Relaxed structures: Sr2HfSnO6

Films of Sr2HfSnO6 with (100) faces were cut to different thicknesses. Each has the bulk's composition, and bare surfaces. The in-plane lattice was held at the bulk's, and all atoms relaxed.

The (100) surface of Sr2HfSnO6 (I4/m), 5.7 Å film, relaxed in r2SCAN (VASP):
20
Lattice="8.2303 0 0 0 5.7172 0 0 0 18.1" pbc="T T F"
O 0 1.447 6.597
O 4.115 4.471 6.705
Sr 2.053 0.103 7.241
Sr 6.177 0.103 7.241
Hf 0 2.724 8.011
O 2.056 2.859 8.136
O 6.174 2.859 8.136
Sn 4.115 3.075 8.058
O 0 4.774 8.131
O 4.115 1.07 8.305
O 0 1.788 9.795
O 2.059 -0.001 9.964
O 6.171 -0.001 9.964
O 4.115 3.802 9.969
Sn 0 5.501 10.042
Hf 4.115 0.134 10.089
Sr 2.062 2.756 10.859
Sr 6.168 2.756 10.859
O 0 4.105 11.395
O 4.115 1.411 11.503

The (100) surface of Sr2HfSnO6 (I4/m), 8.5 Å film, relaxed in r2SCAN (VASP):
30
Lattice="8.2303 0 0 0 5.7172 0 0 0 20.9492" pbc="T T F"
O 4.115 4.531 6.564
O 0 1.014 6.657
Sr 2.063 5.627 7.511
Sr 6.167 5.627 7.511
Hf 0 2.617 7.708
O 2.046 2.825 7.688
O 6.185 2.825 7.688
Sn 4.115 2.956 7.717
O 4.115 1.101 8.63
O 0 4.559 8.717
O 0 1.749 9.445
O 4.115 3.958 9.468
Sn 0 0 10.475
O 2.063 0 10.475
Hf 4.115 0 10.475
O 6.167 0 10.475
Sr 2.042 2.859 10.475
Sr 6.188 2.859 10.475
O 4.115 1.759 11.481
O 0 3.968 11.505
O 0 1.158 12.232
O 4.115 4.617 12.32
Sn 4.115 2.761 13.232
Hf 0 3.1 13.241
O 2.046 2.892 13.261
O 6.185 2.892 13.261
Sr 2.063 0.091 13.438
Sr 6.167 0.091 13.438
O 0 4.703 14.292
O 4.115 1.186 14.385

The (100) surface of Sr2HfSnO6 (I4/m), 11.4 Å film, relaxed in r2SCAN (VASP):
40
Lattice="8.2303 0 0 0 5.7172 0 0 0 23.7983" pbc="T T F"
O 4.115 4.544 6.543
O 0 0.989 6.671
Sr 2.067 5.618 7.504
Sr 6.163 5.618 7.504
Hf 0 2.592 7.727
O 2.043 2.828 7.679
O 6.187 2.828 7.679
Sn 4.115 2.974 7.704
O 4.115 1.132 8.625
O 0 4.529 8.722
O 4.115 3.986 9.443
O 0 1.726 9.464
O 2.059 0.01 10.468
Hf 4.115 0.043 10.451
O 6.171 0.01 10.468
Sr 2.055 2.868 10.511
Sr 6.175 2.868 10.511
Sn 0 5.654 10.455
O 4.115 1.751 11.6
O 0 3.962 11.62
O 0 1.108 12.198
O 4.115 4.614 12.178
Hf 0 2.816 13.347
O 2.056 2.849 13.33
O 6.174 2.849 13.33
Sn 4.115 2.922 13.343
Sr 2.06 5.708 13.288
Sr 6.17 5.708 13.288
O 4.115 1.132 14.334
O 0 4.59 14.355
O 4.115 4.047 15.076
O 0 1.727 15.173
O 2.072 0.031 16.119
O 6.158 0.031 16.119
Hf 4.115 0.266 16.072
Sn 0 5.602 16.094
Sr 2.048 2.958 16.294
Sr 6.182 2.958 16.294
O 4.115 1.869 17.128
O 0 4.032 17.255
